Ta2VMo2 (R-3m)

This crystal was built from Ti2VMo2 (R-3m) by replacing Ti by Ta.

How was it computed?
Structure relaxed by r2SCAN in our DFT code. Also run on that structure: RPA@r2SCAN (VASP). Relaxed separately: the hybrid HSE06 (our DFT code) and PBEsol (our DFT code).

Computing times, on virtual CPUs of a shared AMD EPYC server
Method | k-points | One run
r2SCAN (our DFT code) | 10×10×10 | 48 s on 1 CPU
r2SCAN (VASP) | 10×10×10 | not given
PBEsol (our DFT code) | 10×10×10 | 24 s on 1 CPU
SCAN+rVV10 (VASP) | 10×10×10 | not given
r2SCAN+SOC (our DFT code) | 10×10×10 | 82 s on 1 CPU
HSE06 (our DFT code) | 8×8×8 | 34 s on 4 CPUs
HISS (our DFT code) | 8×8×8 | 41 s on 4 CPUs
RPA@r2SCAN (VASP) | n/a | not given
PBEsol+DMFT (w2dynamics) | 12×12×12 | not given
One run is the wall time to compute the 5-atom cell from scratch, at fixed geometry with those k-points, plus any analysis of its bands, orbitals and charges, which differs between methods. The RPA's time for a cell covers about twenty starts of its program, on the primitive cell and several k-meshes, which count as one run. DMFT's k-points and times are for primitive cells, which can have fewer atoms, and one run covers its bands and all the iterations of its loop.

The RPA's numerical error is about 5 meV per atom in a crystal with a clear gap and 15 in one without, or at times three times that, so it doesn't resolve smaller differences. HSE06 tends to make a metal's bands too wide and its moments too large, so a GGA is often nearer to measurement. The density of states is a broadened average over interpolated bands, and can be 20% or more from the value at the Fermi level itself.

Where are the atoms?
data_Ta2VMo2
_symmetry_space_group_name_H-M 'R-3m'
_symmetry_Int_Tables_number 166
_cell_length_a 4.46
_cell_length_b 4.46
_cell_length_c 13.962
_cell_angle_alpha 90
_cell_angle_beta 90
_cell_angle_gamma 120
loop_
_atom_site_label
_atom_site_fract_x
_atom_site_fract_y
_atom_site_fract_z
Ta1 0 0 0.205
V1 0 0 0
Mo1 0 0 0.4008

What does the calculation predict?
Property | r2SCAN | HSE06 | PBEsol | RPA@r2SCAN
Formation energy (eV/atom) | −0.089 | −0.093 | −0.089 | −0.094
Volume per atom (Å³) | 16.03 | 15.90 | 15.71 | n/a
Bulk modulus (GPa) | n/a | 232 | 231 | n/a
Density of states at E_F (states/eV per atom) | 0.85 | 0.62 | 0.82 | n/a
Shear modulus (GPa) | n/a | 74 | 74 | n/a
Debye temperature from elasticity (K) | n/a | 323 | 322 | n/a
Highest phonon at Γ (cm⁻¹) | 231 | 234 | 233 | n/a

It has no band gap in r2SCAN, and the states at the Fermi level are mainly Ta d, Mo d and V d. It has none in HSE06 or HISS either. The machine-learned potential PET-MAD-S 1.6 disagrees on the bulk modulus, giving 170 GPa. Dynamical mean-field theory (PBEsol+DMFT in w2dynamics; U = 3.2 eV and J = 0.53 eV on Mo d; U = 4.9 eV and J = 0.64 eV on V d) describes the paramagnet at 600 K. Such results depend on U and J. The paramagnet is a Fermi liquid. It has a mass enhancement of 1.1 and no large unscreened d moment.

What is known of its stability?
At 0 K, r2SCAN finds no imaginary vibration at the zone centre.